Relaxed structures: WMo3Se4Te4

One point defect at a time was put into a sheet of WMo3Se4Te4: Mo-on-Se antisite (site 3 of 4); Te vacancy (site 2 of 4). The perfect cell has 72 atoms. Its lattice was held, and the atoms relaxed.

A sheet of WMo3Se4Te4, relaxed in HSE06:
72
Lattice="11.7757 10.1952 0 -11.7757 10.1952 0 0 0 16.5223" pbc="T T F"
Te -0.975 1.699 6.544
Te 1.967 3.398 6.548
Te -0.975 5.098 6.544
Te 4.906 5.098 6.545
Te -3.932 6.797 6.537
Te 1.967 6.797 6.548
Te 7.844 6.797 6.537
Te -6.869 8.496 6.545
Te -0.975 8.496 6.544
Te 4.906 8.496 6.545
Te -9.809 10.195 6.548
Te -3.932 10.195 6.537
Te 1.967 10.195 6.548
Te 7.844 10.195 6.537
Te -6.869 11.894 6.545
Te -0.975 11.894 6.544
Te 4.906 11.894 6.545
Te -3.932 13.594 6.537
Te 1.967 13.594 6.548
Te 7.844 13.594 6.537
Te -0.975 15.293 6.544
Te 4.906 15.293 6.545
Te 1.967 16.992 6.548
Te -0.975 18.691 6.544
Mo 0.989 1.699 8.387
W -1.972 3.398 8.394
Mo 3.927 3.398 8.389
Mo -4.909 5.098 8.382
Mo 0.989 5.098 8.387
Mo -7.848 6.797 8.389
W -1.972 6.797 8.394
Mo 3.927 6.797 8.389
Mo -4.909 8.496 8.382
Mo 0.989 8.496 8.387
Mo 6.867 8.496 8.382
Mo -7.848 10.195 8.389
W -1.972 10.195 8.394
Mo 3.927 10.195 8.389
W 9.803 10.195 8.394
Mo -4.909 11.894 8.382
Mo 0.989 11.894 8.387
Mo 6.867 11.894 8.382
W -1.972 13.594 8.394
Mo 3.927 13.594 8.389
Mo -4.909 15.293 8.382
Mo 0.989 15.293 8.387
W -1.972 16.992 8.394
Mo 0.989 18.691 8.387
Se -0.984 1.699 9.993
Se 1.966 3.398 9.988
Se -0.984 5.098 9.993
Se 4.91 5.098 9.987
Se -3.931 6.797 9.989
Se 1.966 6.797 9.988
Se 7.845 6.797 9.989
Se -6.865 8.496 9.987
Se -0.984 8.496 9.993
Se 4.91 8.496 9.987
Se -9.81 10.195 9.988
Se -3.931 10.195 9.989
Se 1.966 10.195 9.988
Se 7.845 10.195 9.989
Se -6.865 11.894 9.987
Se -0.984 11.894 9.993
Se 4.91 11.894 9.987
Se -3.931 13.594 9.989
Se 1.966 13.594 9.988
Se 7.845 13.594 9.989
Se -0.984 15.293 9.993
Se 4.91 15.293 9.987
Se 1.966 16.992 9.988
Se -0.984 18.691 9.993

A sheet of WMo3Se4Te4, relaxed in PBEsol:
72
Lattice="11.7116 10.14 0 -11.7116 10.14 0 0 0 16.5223" pbc="T T F"
Te -0.97 1.69 6.528
Te 1.956 3.38 6.531
Te -0.97 5.07 6.528
Te 4.88 5.07 6.529
Te -3.909 6.76 6.521
Te 1.956 6.76 6.531
Te 7.802 6.76 6.521
Te -0.97 8.45 6.528
Te -6.832 8.45 6.529
Te 4.88 8.45 6.529
Te -9.756 10.14 6.531
Te -3.909 10.14 6.521
Te 1.956 10.14 6.531
Te 7.802 10.14 6.521
Te -6.832 11.83 6.529
Te -0.97 11.83 6.528
Te 4.88 11.83 6.529
Te -3.909 13.52 6.521
Te 1.956 13.52 6.531
Te 7.802 13.52 6.521
Te -0.97 15.21 6.528
Te 4.88 15.21 6.529
Te 1.956 16.9 6.531
Te -0.97 18.59 6.528
Mo 0.982 1.69 8.39
W -1.961 3.38 8.396
Mo 3.906 3.38 8.392
Mo -4.881 5.07 8.385
Mo 0.982 5.07 8.39
Mo -7.806 6.76 8.392
W -1.961 6.76 8.396
Mo 3.906 6.76 8.392
Mo 0.982 8.45 8.39
Mo -4.881 8.45 8.385
Mo 6.83 8.45 8.385
Mo -7.806 10.14 8.392
W -1.961 10.14 8.396
Mo 3.906 10.14 8.392
W 9.751 10.14 8.396
Mo -4.881 11.83 8.385
Mo 0.982 11.83 8.39
Mo 6.83 11.83 8.385
W -1.961 13.52 8.396
Mo 3.906 13.52 8.392
Mo -4.881 15.21 8.385
Mo 0.982 15.21 8.39
W -1.961 16.9 8.396
Mo 0.982 18.59 8.39
Se -0.979 1.69 10.006
Se 1.954 3.38 10.002
Se -0.979 5.07 10.006
Se 4.883 5.07 10.001
Se -3.909 6.76 10.002
Se 1.954 6.76 10.002
Se 7.803 6.76 10.002
Se -6.828 8.45 10.001
Se -0.979 8.45 10.006
Se 4.883 8.45 10.001
Se -9.757 10.14 10.002
Se -3.909 10.14 10.002
Se 1.954 10.14 10.002
Se 7.803 10.14 10.002
Se -6.828 11.83 10.001
Se -0.979 11.83 10.006
Se 4.883 11.83 10.001
Se -3.909 13.52 10.002
Se 1.954 13.52 10.002
Se 7.803 13.52 10.002
Se -0.979 15.21 10.006
Se 4.883 15.21 10.001
Se 1.954 16.9 10.002
Se -0.979 18.59 10.006

A sheet of WMo3Se4Te4, relaxed in r2SCAN:
72
Lattice="11.9126 10.3133 0 -11.9126 10.3133 0 0 0 16.5223" pbc="T T F"
Te -0.99 1.719 6.544
Te 1.989 3.438 6.544
Te -0.99 5.157 6.544
Te 4.964 5.157 6.542
Te -3.974 6.876 6.533
Te 1.989 6.876 6.544
Te 7.938 6.876 6.533
Te -6.949 8.594 6.542
Te -0.99 8.594 6.544
Te 4.964 8.594 6.542
Te -9.923 10.313 6.544
Te -3.974 10.313 6.533
Te 1.989 10.313 6.544
Te 7.938 10.313 6.533
Te -6.949 12.032 6.542
Te -0.99 12.032 6.544
Te 4.964 12.032 6.542
Te -3.974 13.751 6.533
Te 1.989 13.751 6.544
Te 7.938 13.751 6.533
Te -0.99 15.47 6.544
Te 4.964 15.47 6.542
Te 1.989 17.189 6.544
Te -0.99 18.908 6.544
Mo 0.999 1.719 8.389
W -1.997 3.438 8.394
Mo -4.963 5.157 8.383
Mo 0.999 5.157 8.389
Mo -7.939 6.876 8.392
W -1.997 6.876 8.394
Mo 3.973 6.876 8.392
Mo -4.963 8.594 8.383
Mo 0.999 8.594 8.389
Mo 6.949 8.594 8.383
Mo -7.939 10.313 8.392
W -1.997 10.313 8.394
Mo 3.973 10.313 8.392
W 9.916 10.313 8.394
Mo -4.963 12.032 8.383
Mo 0.999 12.032 8.389
Mo 6.949 12.032 8.383
Mo -7.939 13.751 8.392
W -1.997 13.751 8.394
Mo 3.973 13.751 8.392
Mo -4.963 15.47 8.383
Mo 0.999 15.47 8.389
W -1.997 17.189 8.394
Mo 0.999 18.908 8.389
Se -1.001 1.719 9.991
Se -3.971 3.438 9.99
Se 1.988 3.438 9.992
Se -1.001 5.157 9.991
Se 4.969 5.157 9.991
Se -3.971 6.876 9.99
Se 1.988 6.876 9.992
Se 7.942 6.876 9.99
Se -6.943 8.594 9.991
Se -1.001 8.594 9.991
Se 4.969 8.594 9.991
Se -9.925 10.313 9.992
Se -3.971 10.313 9.99
Se 1.988 10.313 9.992
Se 7.942 10.313 9.99
Se -6.943 12.032 9.991
Se -1.001 12.032 9.991
Se 4.969 12.032 9.991
Se -3.971 13.751 9.99
Se 1.988 13.751 9.992
Se -1.001 15.47 9.991
Se 4.969 15.47 9.991
Se 1.988 17.189 9.992
Se -1.001 18.908 9.991

A sheet of WMo3Se4Te4, relaxed in r2SCAN+D3(BJ)-ATM:
72
Lattice="11.857 10.2654 0 -11.857 10.2654 0 0 0 16.5223" pbc="T T F"
Te -0.985 1.711 6.541
Te 1.98 3.422 6.54
Te -0.985 5.133 6.541
Te 4.941 5.133 6.538
Te -3.956 6.844 6.53
Te 1.98 6.844 6.54
Te 7.901 6.844 6.53
Te -6.916 8.555 6.538
Te -0.985 8.555 6.541
Te 4.941 8.555 6.538
Te -9.877 10.265 6.54
Te -3.956 10.265 6.53
Te 1.98 10.265 6.54
Te 7.901 10.265 6.53
Te -6.916 11.976 6.538
Te -0.985 11.976 6.541
Te 4.941 11.976 6.538
Te -3.956 13.687 6.53
Te 1.98 13.687 6.54
Te 7.901 13.687 6.53
Te -0.985 15.398 6.541
Te 4.941 15.398 6.538
Te 1.98 17.109 6.54
Te -0.985 18.82 6.541
Mo 0.994 1.711 8.389
W -1.987 3.422 8.394
Mo 3.955 3.422 8.392
Mo -4.94 5.133 8.383
Mo 0.994 5.133 8.389
Mo -7.902 6.844 8.392
W -1.987 6.844 8.394
Mo 3.955 6.844 8.392
Mo -4.94 8.555 8.383
Mo 0.994 8.555 8.389
Mo 6.917 8.555 8.383
Mo -7.902 10.265 8.392
W -1.987 10.265 8.394
Mo 3.955 10.265 8.392
W 9.87 10.265 8.394
Mo -4.94 11.976 8.383
Mo 0.994 11.976 8.389
Mo 6.917 11.976 8.383
W -1.987 13.687 8.394
Mo 3.955 13.687 8.392
Mo -4.94 15.398 8.383
Mo 0.994 15.398 8.389
W -1.987 17.109 8.394
Mo 0.994 18.82 8.389
Se -0.996 1.711 9.994
Se -3.953 3.422 9.993
Se 1.979 3.422 9.995
Se -0.996 5.133 9.994
Se 4.946 5.133 9.994
Se -3.953 6.844 9.993
Se 1.979 6.844 9.995
Se 7.904 6.844 9.993
Se -6.911 8.555 9.994
Se -0.996 8.555 9.994
Se 4.946 8.555 9.994
Se -9.879 10.265 9.995
Se -3.953 10.265 9.993
Se 1.979 10.265 9.995
Se 7.904 10.265 9.993
Se -6.911 11.976 9.994
Se -0.996 11.976 9.994
Se 4.946 11.976 9.994
Se -3.953 13.687 9.993
Se 1.979 13.687 9.995
Se -0.996 15.398 9.994
Se 4.946 15.398 9.994
Se 1.979 17.109 9.995
Se -0.996 18.82 9.994

A neutral Mo-on-Se antisite (site 3 of 4) in a sheet of WMo3Se4Te4, 72-atom cell, spin-polarized, relaxed in HSE06:
72
Lattice="11.7757 10.1952 0 -11.7757 10.1952 0 0 0 16.5223" pbc="T T F"
Te -9.788 10.195 6.408
Te -1.017 1.698 6.484
Te 1.985 3.405 6.503
Te 7.84 6.798 6.546
Te -6.836 8.48 6.491
Te 7.799 10.195 6.526
Te -6.836 11.91 6.491
Te 7.84 13.592 6.546
Te 1.985 16.985 6.503
Te -1.017 18.693 6.484
Te -0.966 5.092 6.568
Te 4.915 5.108 6.551
Te -3.917 6.792 6.556
Te 1.96 6.786 6.587
Te -0.966 8.492 6.583
Te 4.886 8.495 6.566
Te -3.91 10.195 6.553
Te 1.957 10.195 6.593
Te -0.966 11.898 6.583
Te 4.886 11.896 6.566
Te -3.917 13.598 6.556
Te 1.96 13.605 6.587
Te -0.966 15.299 6.568
Te 4.915 15.282 6.551
Mo 0.993 1.633 8.282
Mo -7.864 10.195 8.285
Mo 0.993 18.758 8.282
W -1.963 3.379 8.389
Mo -4.902 5.095 8.395
Mo 0.996 5.052 8.403
Mo -7.831 6.818 8.364
W -1.968 6.788 8.423
Mo 3.928 6.787 8.413
Mo -4.91 8.502 8.38
Mo 0.99 8.485 8.431
Mo 6.858 8.495 8.389
W -1.966 10.195 8.427
Mo 3.925 10.195 8.421
W 9.783 10.195 8.352
Mo -4.91 11.888 8.38
Mo 0.99 11.905 8.431
Mo 6.858 11.895 8.389
Mo -7.831 13.572 8.364
W -1.968 13.602 8.423
Mo 3.928 13.604 8.413
Mo -4.902 15.296 8.395
Mo 0.996 15.339 8.403
W -1.963 17.012 8.389
Se -0.942 1.636 9.953
Se 1.995 3.258 9.963
Se -0.977 5.067 10.006
Se 4.911 5.071 9.987
Se -3.941 6.802 10.002
Se 1.968 6.756 10.013
Se 7.858 6.807 9.994
Se -6.919 8.543 9.955
Se -0.987 8.487 10.029
Se 4.912 8.488 10.009
Se -3.942 10.195 10
Se 1.968 10.195 10.027
Se 7.847 10.195 9.976
Se -6.919 11.847 9.955
Se -0.987 11.903 10.029
Se 4.912 11.902 10.009
Se -3.941 13.589 10.002
Se 1.968 13.635 10.013
Se 7.858 13.584 9.994
Se -0.977 15.324 10.006
Se 4.911 15.319 9.987
Se 1.995 17.132 9.963
Se -0.942 18.754 9.953
Mo -9.937 10.195 10.1

A neutral Mo-on-Se antisite (site 3 of 4) in a sheet of WMo3Se4Te4, 72-atom cell, spin-polarized, relaxed in PBEsol:
72
Lattice="11.7116 10.14 0 -11.7116 10.14 0 0 0 16.5223" pbc="T T F"
Te -9.756 10.14 6.442
Te -0.998 1.693 6.47
Te 1.961 3.389 6.507
Te 4.88 5.077 6.543
Te -3.903 6.756 6.534
Te 7.798 6.763 6.527
Te -6.809 8.421 6.464
Te 4.868 8.45 6.546
Te -3.9 10.14 6.533
Te 7.782 10.14 6.522
Te 4.868 11.83 6.546
Te -6.809 11.859 6.464
Te -3.903 13.524 6.534
Te 7.798 13.517 6.527
Te 4.88 15.203 6.543
Te 1.961 16.891 6.507
Te -0.998 18.587 6.47
Te -0.97 5.069 6.55
Te 1.952 6.76 6.553
Te -0.966 8.448 6.551
Te 1.951 10.14 6.559
Te -0.966 11.832 6.551
Te 1.952 13.52 6.553
Te -0.97 15.211 6.55
Mo 0.969 1.651 8.348
Mo -7.768 10.14 8.311
Mo 0.969 18.629 8.348
W -1.96 3.363 8.394
Mo -4.875 5.068 8.398
Mo 0.987 5.055 8.401
Mo -7.805 6.784 8.383
W -1.963 6.761 8.416
Mo 3.899 6.757 8.413
Mo 0.981 8.446 8.418
Mo 6.824 8.446 8.395
Mo -4.889 8.453 8.384
W -1.955 10.14 8.416
Mo 3.903 10.14 8.416
W 9.752 10.14 8.367
Mo -4.889 11.827 8.384
Mo 0.981 11.834 8.418
Mo 6.824 11.834 8.395
Mo -7.805 13.496 8.383
W -1.963 13.519 8.416
Mo 3.899 13.523 8.413
Mo -4.875 15.212 8.398
Mo 0.987 15.225 8.401
W -1.96 16.917 8.394
Mo -9.688 10.14 9.919
Se -0.957 1.651 9.994
Se 1.96 3.305 9.996
Se 4.881 5.049 9.999
Se -0.978 5.054 10.011
Se 1.951 6.742 10.025
Se -3.918 6.765 10.015
Se 7.811 6.766 10.011
Se -0.981 8.447 10.03
Se 4.884 8.446 10.02
Se -6.864 8.482 9.999
Se -3.914 10.14 10.006
Se 1.954 10.14 10.029
Se 7.814 10.14 9.994
Se -6.864 11.798 9.999
Se -0.981 11.833 10.03
Se 4.884 11.834 10.02
Se -3.918 13.515 10.015
Se 1.951 13.538 10.025
Se 7.811 13.514 10.011
Se -0.978 15.226 10.011
Se 4.881 15.231 9.999
Se 1.96 16.975 9.996
Se -0.957 18.629 9.994

A neutral Mo-on-Se antisite (site 3 of 4) in a sheet of WMo3Se4Te4, 72-atom cell, spin-polarized, relaxed in r2SCAN:
72
Lattice="11.9126 10.3133 0 -11.9126 10.3133 0 0 0 16.5223" pbc="T T F"
Te -1.025 1.722 6.482
Te 2 3.456 6.512
Te -3.964 6.87 6.543
Te 7.929 6.877 6.538
Te -6.924 8.563 6.478
Te -9.924 10.313 6.535
Te -3.964 10.313 6.544
Te 7.914 10.313 6.538
Te -6.924 12.064 6.478
Te 7.929 13.75 6.538
Te -3.964 13.756 6.543
Te 2 17.17 6.512
Te -1.025 18.905 6.482
Te -0.988 5.153 6.564
Te 4.965 5.164 6.56
Te 1.986 6.879 6.562
Te -0.985 8.592 6.563
Te 4.951 8.595 6.557
Te 1.985 10.313 6.571
Te -0.985 12.034 6.563
Te 4.951 12.032 6.557
Te 1.986 13.747 6.562
Te -0.988 15.474 6.564
Te 4.965 15.463 6.56
Mo 0.958 1.736 8.341
Mo -7.855 10.313 8.32
Mo 0.958 18.891 8.341
W -2.003 3.417 8.388
Mo 1.011 5.145 8.395
Mo -4.955 5.156 8.394
Mo -7.94 6.901 8.384
W -1.997 6.877 8.411
Mo 3.964 6.876 8.411
Mo -4.967 8.592 8.379
Mo 0.997 8.591 8.415
Mo 6.939 8.588 8.392
W -1.989 10.313 8.41
Mo 3.971 10.313 8.413
W 9.918 10.313 8.366
Mo -4.967 12.035 8.379
Mo 0.997 12.036 8.415
Mo 6.939 12.039 8.392
Mo -7.94 13.726 8.384
W -1.997 13.75 8.411
Mo 3.964 13.75 8.411
Mo -4.955 15.471 8.394
Mo 1.011 15.482 8.395
W -2.003 17.209 8.388
Mo -9.867 10.313 9.905
Se -0.989 1.684 9.984
Se -3.966 3.432 9.999
Se 1.995 3.377 9.994
Se -1 5.139 9.989
Se 4.966 5.139 9.987
Se -3.975 6.879 10.002
Se 1.984 6.861 10.015
Se 7.947 6.881 9.999
Se -6.966 8.619 9.996
Se -1.003 8.592 10.013
Se 4.968 8.591 10.01
Se -3.974 10.313 9.988
Se 1.987 10.313 10.016
Se 7.947 10.313 9.978
Se -6.966 12.008 9.996
Se -1.003 12.035 10.013
Se 4.968 12.036 10.01
Se -3.975 13.747 10.002
Se 1.984 13.766 10.015
Se -1 15.488 9.989
Se 4.966 15.488 9.987
Se 1.995 17.25 9.994
Se -0.989 18.942 9.984

A neutral Te vacancy (site 2 of 4) in a sheet of WMo3Se4Te4, 72-atom cell, relaxed in HSE06:
71
Lattice="11.7757 10.1952 0 -11.7757 10.1952 0 0 0 16.5223" pbc="T T F"
Te -0.962 1.709 6.531
Te -3.928 3.437 6.519
Te 1.991 3.39 6.543
Te 4.911 5.074 6.524
Te 1.934 6.808 6.524
Te 4.899 8.489 6.503
Te 1.933 10.195 6.519
Te 7.849 10.195 6.507
Te 4.899 11.902 6.503
Te 1.934 13.582 6.524
Te 4.911 15.316 6.524
Te -3.928 16.953 6.519
Te 1.991 17.001 6.543
Te -0.962 18.681 6.531
Te -0.996 5.141 6.557
Te -3.932 6.926 6.574
Te -6.748 8.565 6.59
Te -1.101 8.563 6.587
Te -9.754 10.195 6.569
Te -6.748 11.825 6.59
Te -1.101 11.827 6.587
Te -3.932 13.464 6.574
Te -0.996 15.249 6.557
Mo 6.861 8.486 8.342
Mo 3.917 10.195 8.344
Mo 6.861 11.904 8.342
Mo 1.002 1.701 8.381
W -1.975 3.407 8.38
Mo -4.914 5.131 8.37
Mo 0.994 5.104 8.373
Mo -7.817 6.812 8.383
W -2 6.835 8.433
Mo 3.917 6.796 8.353
Mo 0.957 8.509 8.371
Mo -7.795 10.195 8.433
W 9.808 10.195 8.368
Mo 0.957 11.881 8.371
Mo -7.817 13.579 8.383
W -2 13.556 8.433
Mo 3.917 13.594 8.353
Mo -4.914 15.26 8.37
Mo 0.994 15.286 8.373
W -1.975 16.983 8.38
Mo 1.002 18.689 8.381
Mo -4.815 8.639 8.475
W -2.135 10.195 8.494
Mo -4.815 11.751 8.475
Se 4.903 8.498 9.944
Se 7.835 10.195 9.946
Se 4.903 11.892 9.944
Se -0.986 1.7 9.974
Se 1.983 3.402 9.972
Se -0.982 5.101 9.987
Se 4.906 5.104 9.964
Se -3.963 6.826 10.018
Se 1.964 6.811 9.962
Se 7.832 6.79 9.96
Se -6.811 8.485 10.017
Se -0.992 8.537 10.023
Se -9.8 10.195 9.988
Se 1.964 10.195 9.957
Se -6.811 11.905 10.017
Se -0.992 11.853 10.023
Se -3.963 13.565 10.018
Se 1.964 13.579 9.962
Se 7.832 13.601 9.96
Se -0.982 15.29 9.987
Se 4.906 15.286 9.964
Se 1.983 16.988 9.972
Se -0.986 18.691 9.974
Se -3.929 10.195 10.211

A neutral Te vacancy (site 2 of 4) in a sheet of WMo3Se4Te4, 72-atom cell, relaxed in PBEsol:
71
Lattice="11.7116 10.14 0 -11.7116 10.14 0 0 0 16.5223" pbc="T T F"
Te -0.959 1.7 6.516
Te -3.905 3.416 6.503
Te 1.976 3.372 6.525
Te 4.886 5.046 6.51
Te -0.991 5.113 6.543
Te 1.927 6.769 6.507
Te 4.873 8.442 6.49
Te 1.925 10.14 6.506
Te 7.807 10.14 6.495
Te 4.873 11.838 6.49
Te 1.927 13.511 6.507
Te -0.991 15.167 6.543
Te 4.886 15.234 6.51
Te -3.905 16.864 6.503
Te 1.976 16.908 6.525
Te -0.959 18.58 6.516
Te -3.91 6.883 6.556
Te -6.717 8.515 6.571
Te -1.089 8.515 6.569
Te -9.704 10.14 6.553
Te -6.717 11.765 6.571
Te -1.089 11.765 6.569
Te -3.91 13.397 6.556
Mo 6.824 8.439 8.348
Mo 6.824 11.841 8.348
Mo 0.992 1.694 8.385
W -1.964 3.387 8.383
Mo -4.881 5.1 8.374
Mo 0.988 5.076 8.377
Mo -7.78 6.778 8.385
W -1.988 6.8 8.434
Mo 3.896 6.757 8.357
Mo 0.951 8.458 8.373
Mo -7.755 10.14 8.435
Mo 3.897 10.14 8.35
W 9.756 10.14 8.372
Mo 0.951 11.822 8.373
Mo -7.78 13.502 8.385
W -1.988 13.48 8.434
Mo 3.896 13.523 8.357
Mo -4.881 15.18 8.374
Mo 0.988 15.204 8.377
W -1.964 16.893 8.383
Mo 0.992 18.586 8.385
Mo -4.789 8.588 8.47
W -2.117 10.14 8.487
Mo -4.789 11.692 8.47
Se -0.982 1.691 9.988
Se 1.969 3.384 9.988
Se -0.978 5.075 9.997
Se 4.88 5.074 9.978
Se -3.941 6.788 10.029
Se 1.954 6.773 9.978
Se 7.79 6.754 9.977
Se -6.774 8.439 10.026
Se -0.985 8.492 10.032
Se 4.876 8.451 9.96
Se -9.749 10.14 9.999
Se 1.951 10.14 9.97
Se 7.793 10.14 9.961
Se -6.774 11.841 10.026
Se -0.985 11.788 10.032
Se 4.876 11.829 9.96
Se -3.941 13.492 10.029
Se 1.954 13.507 9.978
Se 7.79 13.526 9.977
Se -0.978 15.205 9.997
Se 4.88 15.206 9.978
Se 1.969 16.896 9.988
Se -0.982 18.589 9.988
Se -3.907 10.14 10.218

A neutral Te vacancy (site 2 of 4) in a sheet of WMo3Se4Te4, 72-atom cell, relaxed in r2SCAN:
71
Lattice="11.9126 10.3133 0 -11.9126 10.3133 0 0 0 16.5223" pbc="T T F"
Te -0.976 1.73 6.529
Te 2.014 3.429 6.537
Te -3.971 3.478 6.514
Te 4.971 5.13 6.521
Te 1.956 6.887 6.519
Te 4.956 8.586 6.498
Te 1.951 10.313 6.515
Te 7.944 10.313 6.501
Te 4.956 12.04 6.498
Te 1.956 13.74 6.519
Te 4.971 15.496 6.521
Te -3.971 17.149 6.514
Te 2.014 17.197 6.537
Te -0.976 18.897 6.529
Te -1.013 5.204 6.557
Te -3.975 7.011 6.571
Te -6.819 8.667 6.588
Te -1.124 8.667 6.589
Te -9.865 10.313 6.564
Te -6.819 11.96 6.588
Te -1.124 11.96 6.589
Te -3.975 13.615 6.571
Te -1.013 15.422 6.557
Mo 6.943 8.584 8.341
Mo 3.961 10.313 8.345
Mo 6.943 12.042 8.341
Mo 1.012 1.721 8.381
W -1.999 3.447 8.378
Mo -4.966 5.191 8.371
Mo 1.003 5.164 8.374
Mo -7.908 6.893 8.385
W -2.026 6.917 8.437
Mo 3.963 6.873 8.353
Mo 0.963 8.607 8.372
Mo -7.884 10.313 8.437
W 9.921 10.313 8.365
Mo 0.963 12.02 8.372
Mo -7.908 13.733 8.385
W -2.026 13.709 8.437
Mo 3.963 13.753 8.353
Mo -4.966 15.435 8.371
Mo 1.003 15.463 8.374
W -1.999 17.18 8.378
Mo 1.012 18.905 8.381
Mo -4.864 8.742 8.48
W -2.163 10.313 8.501
Mo -4.864 11.884 8.48
Se 4.962 8.596 9.945
Se 7.932 10.313 9.944
Se 4.962 12.03 9.945
Se -1.003 1.72 9.969
Se 2.005 3.441 9.975
Se -1.001 5.161 9.984
Se 4.965 5.162 9.967
Se -4.002 6.904 10.023
Se 1.985 6.889 9.965
Se 7.929 6.869 9.96
Se -6.889 8.585 10.023
Se -1.009 8.634 10.025
Se -9.915 10.313 9.99
Se 1.984 10.313 9.96
Se -6.889 12.042 10.023
Se -1.009 11.992 10.025
Se -4.002 13.723 10.023
Se 1.985 13.737 9.965
Se 7.929 13.758 9.96
Se -1.001 15.466 9.984
Se 4.965 15.464 9.967
Se 2.005 17.185 9.975
Se -1.003 18.907 9.969
Se -3.969 10.313 10.226

A neutral Te vacancy (site 2 of 4) in a sheet of WMo3Se4Te4, 72-atom cell, relaxed in r2SCAN+D3(BJ)-ATM:
71
Lattice="11.857 10.2654 0 -11.857 10.2654 0 0 0 16.5223" pbc="T T F"
Te -0.971 1.722 6.526
Te 2.004 3.413 6.534
Te -3.952 3.461 6.51
Te 4.947 5.107 6.517
Te 1.947 6.855 6.515
Te 4.933 8.547 6.495
Te 1.943 10.265 6.512
Te 7.907 10.265 6.498
Te 4.933 11.984 6.495
Te 1.947 13.676 6.515
Te 4.947 15.424 6.517
Te -3.952 17.07 6.51
Te 2.004 17.118 6.534
Te -0.971 18.809 6.526
Te -1.007 5.179 6.554
Te -3.957 6.979 6.568
Te -6.787 8.627 6.585
Te -1.119 8.627 6.586
Te -9.819 10.265 6.561
Te -6.787 11.904 6.585
Te -1.119 11.904 6.586
Te -3.957 13.552 6.568
Te -1.007 15.351 6.554
Mo 6.911 8.544 8.341
Mo 3.943 10.265 8.345
Mo 6.911 11.986 8.341
Mo 1.007 1.713 8.381
W -1.99 3.431 8.378
Mo 0.998 5.139 8.374
Mo -4.944 5.166 8.371
Mo 3.945 6.842 8.353
Mo -7.872 6.861 8.384
W -2.016 6.884 8.437
Mo 0.96 8.567 8.372
Mo -7.848 10.265 8.437
W 9.876 10.265 8.366
Mo 0.96 11.964 8.372
W -2.016 13.647 8.437
Mo -7.872 13.67 8.384
Mo 3.945 13.689 8.353
Mo -4.944 15.365 8.371
Mo 0.998 15.391 8.374
W -1.99 17.1 8.378
Mo 1.007 18.818 8.381
Mo -4.84 8.703 8.48
W -2.155 10.265 8.501
Mo -4.84 11.828 8.48
Se 4.939 8.556 9.948
Se 7.895 10.265 9.948
Se 4.939 11.975 9.948
Se -0.998 1.712 9.973
Se 1.995 3.426 9.978
Se -0.995 5.136 9.987
Se 4.942 5.139 9.969
Se 7.892 6.837 9.964
Se -3.985 6.871 10.025
Se 1.976 6.857 9.968
Se -6.858 8.544 10.025
Se -1.003 8.594 10.028
Se -9.869 10.265 9.993
Se 1.975 10.265 9.962
Se -1.003 11.937 10.028
Se -6.858 11.987 10.025
Se -3.985 13.66 10.025
Se 1.976 13.673 9.968
Se 7.892 13.694 9.964
Se -0.995 15.395 9.987
Se 4.942 15.392 9.969
Se 1.995 17.105 9.978
Se -0.998 18.819 9.973
Se -3.952 10.265 10.231
